Relaxed structures: MnZnTe2

Biaxial strain was applied to MnZnTe2 in the (010) plane. Positive strain is tensile. Indices refer to the conventional cell of the ordered crystal (Cm). On the cubic axes of the simpler crystal in which Mn and Zn aren't told apart, (010) is of the type {110}. The atoms and the rest of the lattice relaxed, so that the only stress is the imposed one.

MnZnTe2 (Cm), spin-polarized, relaxed in PBE (GPAW):
{"group": "Cm", "cell": {"a": 7.521, "b": 4.404, "c": 7.667, "beta": 109.07}, "sites": [["Mn", "2a", 0.4991, 0.5, 0.998], ["Te", "2a", 0.3755, 0.5, 0.6227], ["Te", "2a", 0.3758, 0, 0.1296], ["Zn", "2a", 0.4995, 0, 0.4997]]}

MnZnTe2 (Cm), -0.75% biaxial strain in the (010) plane, spin-polarized, relaxed in PBE (GPAW):
{"group": "Cm", "cell": {"a": 7.465, "b": 4.432, "c": 7.61, "beta": 109.08}, "sites": [["Mn", "2a", 0.4977, 0.5, 0.9988], ["Te", "2a", 0.3761, 0, 0.1287], ["Te", "2a", 0.3767, 0.5, 0.6223], ["Zn", "2a", 0.4995, 0, 0.5002]]}

MnZnTe2 (Cm), +0.75% biaxial strain in the (010) plane, spin-polarized, relaxed in PBE (GPAW):
{"group": "Cm", "cell": {"a": 7.578, "b": 4.376, "c": 7.725, "beta": 109.08}, "sites": [["Mn", "2a", 0.4995, 0.5, 0.0028], ["Te", "2a", 0.1244, 0.5, 0.8696], ["Te", "2a", 0.1256, 0, 0.3769], ["Zn", "2a", 0.0004, 0.5, 0.5008]]}

MnZnTe2 (Cm), +1.5% biaxial strain in the (010) plane, spin-polarized, relaxed in PBE (GPAW):
{"group": "Cm", "cell": {"a": 7.634, "b": 4.35, "c": 7.782, "beta": 109.08}, "sites": [["Mn", "2a", 0.4983, 0.5, 0.0034], ["Te", "2a", 0.1247, 0.5, 0.8689], ["Te", "2a", 0.1266, 0, 0.3765], ["Zn", "2a", 0.0003, 0.5, 0.5012]]}

MnZnTe2 (Cm), +1.5% biaxial strain in the (010) plane, other dimensions held, spin-polarized, relaxed in PBE (GPAW):
{"group": "Cm", "cell": {"a": 7.634, "b": 4.403, "c": 7.782, "beta": 109.08}, "sites": [["Mn", "2a", 0.4994, 0.5, 0.0026], ["Te", "2a", 0.1244, 0.5, 0.8697], ["Te", "2a", 0.1258, 0, 0.3769], ["Zn", "2a", 0.0004, 0.5, 0.5008]]}
